V3SnSe8 (P-3m1)

This crystal was built from SnSe2 (P-3m1) by replacing 75% of the Sn by V in an ordered pattern.

r2SCAN+D3(BJ): meta-GGA DFT (VASP), gave the structure
rev-vdW-DF2: plane-wave DFT (VASP), relaxed for itself
BEEF-vdW: plane-wave DFT (VASP), relaxed for itself

Computing times, on virtual CPUs of a shared Intel Xeon server
Method | k-points | One run
r2SCAN+D3(BJ) (VASP) | 5×5×5 | not given
rev-vdW-DF2 (VASP) | 5×5×5 | not given
BEEF-vdW (VASP) | 5×5×5 | not given
HSE06+D3(BJ) (VASP) | 3×3×3 | not given
PBEsol+DMFT (w2dynamics) | 6×6×6 | 9.5 min on 8 CPUs
One run is the wall time to compute the 12-atom cell from scratch, at fixed geometry with those k-points, plus any analysis of its bands, orbitals and charges, which differs between methods. DMFT's k-points and times are for primitive cells, which can have fewer atoms, and one run covers its bands and all the iterations of its loop.

A machine-learned potential finds that this structure, once disturbed, distorts and gains at least 10 meV per atom. r2SCAN+D3(BJ) tends to overstate a metal's moments. BEEF-vdW is a GGA with nonlocal correlation for dispersion forces, fitted with surface chemistry in mind. The density of states is a broadened average over interpolated bands, and can be 20% or more from the value at the Fermi level itself. The spins were started parallel, and another order may lie lower.

{"space_group": "P-3m1 (No. 164)", "abc_angstrom": [7.14, 7.14, 5.944], "angles": [90, 90, 120], "sites": [["Se", "6i", 0.176, 0.352, 0.2572], ["Se", "2d", 0.6667, 0.3333, 0.2468], ["V", "3e", 0, 0.5, 0], ["Sn", "1a", 0, 0, 0]]}

Formation energy (eV/atom): r2SCAN+D3(BJ) gives −0.664, rev-vdW-DF2 gives −0.527, BEEF-vdW gives −0.499
Spin moment per atom (μB): r2SCAN+D3(BJ) gives 0.27, rev-vdW-DF2 gives 0.25, BEEF-vdW gives 0.25
Volume per atom (Å³): r2SCAN+D3(BJ) gives 21.87, rev-vdW-DF2 gives 21.70, BEEF-vdW gives 24.12
Density of states within 0.4 eV of E_F (states/eV per atom): r2SCAN+D3(BJ) gives 0.55, rev-vdW-DF2 gives 0.77, BEEF-vdW gives 0.74

It has no band gap in r2SCAN+D3(BJ), and the states at the Fermi level are mainly V d and Se p. Dynamical mean-field theory (PBEsol+DMFT in w2dynamics; U = 4.9 eV and J = 0.64 eV on V d; a static U of 3 eV on Se p) describes the paramagnet at 600 K. Such results depend on U and J, and some true Mott insulators stay metals. The paramagnet is a Fermi liquid. It has a mass enhancement of 1.8 and unscreened d moments of up to 0.9 μB.